Crystal record: Y2LuGaN (P4/mmm)

Y2LuGaN was derived from Y2ScGaN (P4/mmm) by replacing Sc by Lu.

Our DFT code relaxed the cell in r2SCAN, with our DFT code's soft PAW datasets, plane waves to 500 eV, Gaussian smearing of 0.1 eV. A copy was also relaxed with PBEsol (our DFT code).

Computing times, on virtual CPUs of a shared Intel Xeon server
Method | k-points | One run
r2SCAN (our DFT code) | 8×8×9 | 48 s on 1 CPU
PBEsol (our DFT code) | 8×8×9 | 48 s on 1 CPU
r2SCAN+SOC (our DFT code) | 8×8×9 | 3.2 min on 1 CPU
OFR2 (VASP) | 8×8×9 | not given
HSE06 (our DFT code) | 7×7×7 | 57 s on 4 CPUs
One run is the wall time to compute the 5-atom cell from scratch, at fixed geometry with those k-points, plus any analysis of its bands, orbitals and charges, which differs between methods.

The plasma energy is the unscreened one, from the bands' slopes on the Fermi surface, which was sampled on a fine grid of its own, and not on the k-mesh. It is not the plasmon's energy, which is shifted by transitions between bands. Among metals that have been measured, Drude fits to optical data mostly come within 10% of such values for simple and noble metals. They are up to about 40% lower for transition metals and their compounds, and lower still for strongly correlated ones. The mean over directions is a root mean square. The product ρλ of resistivity and mean free path follows from the Fermi surface alone, which was sampled on a fine grid of its own, and not on the k-mesh. It assumes one mean free path λ for all electrons, and gives neither ρ nor λ by itself. The smaller it is, the less resistivity a thin film's or wire's surfaces add. As a guide to real films it is rough: among metals that have been measured, fits to resistivity against thickness match it for some, and are larger for most, at times tenfold. The mean over directions is a harmonic one.

Formation energy (eV/atom): r2SCAN gives −1.135, PBEsol gives −1.070
Volume per atom (Å³): r2SCAN gives 20.59, PBEsol gives 20.06
Drude plasma energy (mean over directions), in eV: r2SCAN gives 3.32, PBEsol gives 3.32
Resistivity times mean free path, ρλ (mean over directions), in 10⁻¹⁶ Ω m²: r2SCAN gives 21.8, PBEsol gives 21.8

It has no band gap in r2SCAN, and the states at the Fermi level are mainly Y d and Lu d. It has none in HSE06 either.

At 0 K, the machine-learned potential PET-MAD-S 1.6 finds it unstable, with imaginary vibration in a supercell of 40 atoms (down to 35i cm⁻¹).

The crystal is tetragonal (P4/mmm). Its primitive cell in POSCAR format:
Y2LuGaN
1.0
4.7297 0 0
0 4.7297 0
0 0 4.6019
N Lu Ga Y
1 1 1 2
Direct
0 0 0.5
0 0 0
0.5 0.5 0
0 0.5 0.5
0.5 0 0.5